Relaxed structures: V2MoO8

A uniaxial stress strained V2MoO8 along [100]. Positive strain is tensile. The atoms and the rest of the lattice relaxed, so that the only stress is the imposed one.

V2MoO8 (Cmm2), relaxed in PBEsol (GPAW):
{"group": "Cmm2", "cell": {"a": 3.652, "b": 19.199, "c": 4.063}, "sites": [["Mo", "2b", 0, 0.5, 0.0202], ["O", "2a", 0, 0, 0.9282], ["O", "2b", 0, 0.5, 0.4373], ["O", "4e", 0, 0.209, 0.9584], ["O", "4e", 0, 0.3132, 0.4336], ["O", "4e", 0, 0.4025, 0.9462], ["V", "4e", 0, 0.3122, 0.0425]]}

V2MoO8 (Cmm2), relaxed in PBEsol+U (SIESTA):
{"group": "Cmm2", "cell": {"a": 3.681, "b": 19.261, "c": 3.996}, "sites": [["Mo", "2b", 0, 0.5, 0.0141], ["O", "2a", 0, 0, 0.9309], ["O", "2b", 0, 0.5, 0.4466], ["O", "4e", 0, 0.2089, 0.9554], ["O", "4e", 0, 0.3119, 0.4395], ["O", "4e", 0, 0.4023, 0.9462], ["V", "4e", 0, 0.3116, 0.0366]]}

V2MoO8 (Cmm2), -1.5% uniaxial strain along [100], relaxed in r2SCAN (VASP):
{"group": "Cmm2", "cell": {"a": 3.6, "b": 19.301, "c": 4.11}, "sites": [["Mo", "2b", 0, 0.5, 0.0193], ["O", "2a", 0, 0, 0.9095], ["O", "2b", 0, 0.5, 0.4324], ["O", "4e", 0, 0.2094, 0.9617], ["O", "4e", 0, 0.3138, 0.4352], ["O", "4e", 0, 0.4025, 0.9497], ["V", "4e", 0, 0.3129, 0.0463]]}

V2MoO8 (Cmm2), -1.5% uniaxial strain along [100], relaxed in PBEsol (GPAW):
{"group": "Cmm2", "cell": {"a": 3.597, "b": 19.286, "c": 4.105}, "sites": [["Mo", "2b", 0, 0.5, 0.0207], ["O", "2a", 0, 0, 0.913], ["O", "2b", 0, 0.5, 0.4324], ["O", "4e", 0, 0.2094, 0.9598], ["O", "4e", 0, 0.3139, 0.4337], ["O", "4e", 0, 0.4027, 0.95], ["V", "4e", 0, 0.313, 0.0469]]}

V2MoO8 (Cmm2), -1.5% uniaxial strain along [100], relaxed in PBEsol+U (SIESTA):
{"group": "Cmm2", "cell": {"a": 3.626, "b": 19.337, "c": 4.036}, "sites": [["Mo", "2b", 0, 0.5, 0.0141], ["O", "2a", 0, 0, 0.9124], ["O", "2b", 0, 0.5, 0.4407], ["O", "4e", 0, 0.2093, 0.9576], ["O", "4e", 0, 0.3128, 0.4406], ["O", "4e", 0, 0.4025, 0.9494], ["V", "4e", 0, 0.3124, 0.0423]]}

V2MoO8 (Cmm2), -0.75% uniaxial strain along [100], relaxed in r2SCAN (VASP):
{"group": "Cmm2", "cell": {"a": 3.628, "b": 19.255, "c": 4.09}, "sites": [["Mo", "2b", 0, 0.5, 0.0189], ["O", "2a", 0, 0, 0.917], ["O", "2b", 0, 0.5, 0.4345], ["O", "4e", 0, 0.2092, 0.9613], ["O", "4e", 0, 0.3135, 0.4352], ["O", "4e", 0, 0.4023, 0.9476], ["V", "4e", 0, 0.3125, 0.0443]]}

V2MoO8 (Cmm2), -0.75% uniaxial strain along [100], relaxed in PBEsol (GPAW):
{"group": "Cmm2", "cell": {"a": 3.624, "b": 19.243, "c": 4.083}, "sites": [["Mo", "2b", 0, 0.5, 0.0205], ["O", "2a", 0, 0, 0.9209], ["O", "2b", 0, 0.5, 0.4349], ["O", "4e", 0, 0.2092, 0.9591], ["O", "4e", 0, 0.3135, 0.4336], ["O", "4e", 0, 0.4026, 0.9481], ["V", "4e", 0, 0.3126, 0.0446]]}

V2MoO8 (Cmm2), -0.75% uniaxial strain along [100], relaxed in PBEsol+U (SIESTA):
{"group": "Cmm2", "cell": {"a": 3.654, "b": 19.304, "c": 4.01}, "sites": [["Mo", "2b", 0, 0.5, 0.014], ["O", "2a", 0, 0, 0.9219], ["O", "2b", 0, 0.5, 0.4442], ["O", "4e", 0, 0.2091, 0.9562], ["O", "4e", 0, 0.3122, 0.4402], ["O", "4e", 0, 0.4024, 0.948], ["V", "4e", 0, 0.312, 0.039]]}

V2MoO8 (Cmm2), +0.75% uniaxial strain along [100], relaxed in r2SCAN (VASP):
{"group": "Cmm2", "cell": {"a": 3.682, "b": 19.168, "c": 4.057}, "sites": [["Mo", "2b", 0, 0.5, 0.0183], ["O", "2a", 0, 0, 0.9312], ["O", "2b", 0, 0.5, 0.438], ["O", "4e", 0, 0.209, 0.9604], ["O", "4e", 0, 0.3127, 0.4348], ["O", "4e", 0, 0.4021, 0.9439], ["V", "4e", 0, 0.3118, 0.0406]]}

V2MoO8 (Cmm2), +0.75% uniaxial strain along [100], relaxed in PBEsol (GPAW):
{"group": "Cmm2", "cell": {"a": 3.679, "b": 19.157, "c": 4.046}, "sites": [["Mo", "2b", 0, 0.5, 0.0198], ["O", "2a", 0, 0, 0.9354], ["O", "2b", 0, 0.5, 0.4392], ["O", "4e", 0, 0.2088, 0.9579], ["O", "4e", 0, 0.3128, 0.4334], ["O", "4e", 0, 0.4024, 0.9445], ["V", "4e", 0, 0.3118, 0.0405]]}

V2MoO8 (Cmm2), +0.75% uniaxial strain along [100], relaxed in PBEsol+U (SIESTA):
{"group": "Cmm2", "cell": {"a": 3.709, "b": 19.216, "c": 3.986}, "sites": [["Mo", "2b", 0, 0.5, 0.0144], ["O", "2a", 0, 0, 0.9391], ["O", "2b", 0, 0.5, 0.4484], ["O", "4e", 0, 0.2088, 0.9549], ["O", "4e", 0, 0.3115, 0.4386], ["O", "4e", 0, 0.4022, 0.9443], ["V", "4e", 0, 0.3112, 0.0348]]}

V2MoO8 (Cmm2), +1.5% uniaxial strain along [100], relaxed in r2SCAN (VASP) (doubtful):
{"group": "Cmm2", "cell": {"a": 3.71, "b": 19.128, "c": 4.042}, "sites": [["Mo", "2b", 0, 0.5, 0.0185], ["O", "2a", 0, 0, 0.9386], ["O", "2b", 0, 0.5, 0.4402], ["O", "4e", 0, 0.2089, 0.9597], ["O", "4e", 0, 0.3124, 0.4343], ["O", "4e", 0, 0.402, 0.9423], ["V", "4e", 0, 0.3114, 0.0385]]}

V2MoO8 (Cmm2), +1.5% uniaxial strain along [100], relaxed in PBEsol (GPAW):
{"group": "Cmm2", "cell": {"a": 3.707, "b": 19.109, "c": 4.034}, "sites": [["Mo", "2b", 0, 0.5, 0.0197], ["O", "2a", 0, 0, 0.942], ["O", "2b", 0, 0.5, 0.4407], ["O", "4e", 0, 0.2087, 0.9576], ["O", "4e", 0, 0.3124, 0.433], ["O", "4e", 0, 0.4023, 0.9427], ["V", "4e", 0, 0.3114, 0.0389]]}

V2MoO8 (Cmm2), +1.5% uniaxial strain along [100], relaxed in PBEsol+U (SIESTA):
{"group": "Cmm2", "cell": {"a": 3.737, "b": 19.173, "c": 3.976}, "sites": [["Mo", "2b", 0, 0.5, 0.0128], ["O", "2a", 0, 0, 0.9442], ["O", "2b", 0, 0.5, 0.4486], ["O", "4e", 0, 0.2087, 0.9553], ["O", "4e", 0, 0.3112, 0.4389], ["O", "4e", 0, 0.402, 0.9427], ["V", "4e", 0, 0.3109, 0.0339]]}

V2MoO8 (Cmm2), +1.5% uniaxial strain along [100], other dimensions held, relaxed in r2SCAN (VASP):
{"group": "Cmm2", "cell": {"a": 3.71, "b": 19.211, "c": 4.074}, "sites": [["Mo", "2b", 0, 0.5, 0.019], ["O", "2a", 0, 0, 0.9372], ["O", "2b", 0, 0.5, 0.437], ["O", "4e", 0, 0.2091, 0.961], ["O", "4e", 0, 0.3127, 0.4322], ["O", "4e", 0, 0.4021, 0.944], ["V", "4e", 0, 0.3116, 0.0398]]}

V2MoO8 (Cmm2), +1.5% uniaxial strain along [100], other dimensions held, relaxed in PBEsol (GPAW):
{"group": "Cmm2", "cell": {"a": 3.707, "b": 19.2, "c": 4.061}, "sites": [["Mo", "2b", 0, 0.5, 0.0201], ["O", "2a", 0, 0, 0.9409], ["O", "2b", 0, 0.5, 0.4379], ["O", "4e", 0, 0.209, 0.9587], ["O", "4e", 0, 0.3127, 0.431], ["O", "4e", 0, 0.4024, 0.9446], ["V", "4e", 0, 0.3116, 0.0398]]}

V2MoO8 (Cmm2), +1.5% uniaxial strain along [100], other dimensions held, relaxed in PBEsol+U (SIESTA):
{"group": "Cmm2", "cell": {"a": 3.737, "b": 19.26, "c": 3.996}, "sites": [["Mo", "2b", 0, 0.5, 0.0137], ["O", "2a", 0, 0, 0.9438], ["O", "2b", 0, 0.5, 0.447], ["O", "4e", 0, 0.209, 0.9558], ["O", "4e", 0, 0.3115, 0.4369], ["O", "4e", 0, 0.4021, 0.9444], ["V", "4e", 0, 0.3111, 0.0342]]}
